Monoclinic Sn5Se7 from first principles

The starting structure is a calculated one from the Alexandria database (agm005538392).

How was it computed?
Structure relaxed by r2SCAN in our DFT code. Relaxed separately: PBEsol (our DFT code), the machine-learned potential PET-OMat-S and the hybrid HSE06 (our DFT code).

Computing times, on virtual CPUs of a shared AMD EPYC server
Method | k-points | One run
r2SCAN (our DFT code) | 8×8×3 | 82 s on 6 CPUs
r2SCAN (VASP) | 8×8×3 | not given
PBEsol (our DFT code) | 8×8×3 | 93 s on 4 CPUs
mBEEF (VASP) | 8×8×3 | not given
LAK (VASP) | 8×8×3 | not given
HSE06 (our DFT code) | 8×8×3 | 2.7 min on 16 CPUs
PET-OMat-S | n/a | under 1 s on 1 CPU
One run is the wall time to compute the 12-atom cell from scratch, at fixed geometry with those k-points, plus any analysis of its bands, orbitals and charges, which differs between methods.

HSE06 tends to make a metal's bands too wide and its moments too large, so a GGA is often nearer to measurement. The density of states is a broadened average over interpolated bands, and can be 20% or more from the value at the Fermi level itself.

Where are the atoms?
The crystal is monoclinic (C2/m). Its primitive cell in POSCAR format:
Sn5Se7
1.0
6.7314 -2.0066 0.0062
6.7314 2.0066 0.0062
-3.0417 0 12.3063
Se Sn
7 5
Direct
0.5 0.5 0.5
0.0118 0.0118 0.7901
0.9882 0.9882 0.2099
0.2707 0.2707 0.6352
0.7293 0.7293 0.3648
0.3554 0.3554 0.963
0.6446 0.6446 0.037
0 0 0
0.1258 0.1258 0.4423
0.8742 0.8742 0.5577
0.3403 0.3403 0.1799
0.6597 0.6597 0.8201

What does the calculation predict?
Formation energy (eV/atom): r2SCAN gives −0.414, PBEsol gives −0.386, PET-OMat-S gives −0.378, HSE06 gives −0.375
Bulk modulus (GPa): PET-OMat-S gives 19
Density of states within 0.4 eV of E_F (states/eV per atom): r2SCAN gives 0.23, PBEsol gives 0.31, HSE06 gives 0.15

With 11×11×4 k-points in place of 8×8×3, r2SCAN gives a density of states within 0.4 eV of E_F of 0.26 states/eV per atom.

What is known of its stability?
At 0 K, local-orbital LDA in the program CP2K finds no imaginary vibration at the zone centre.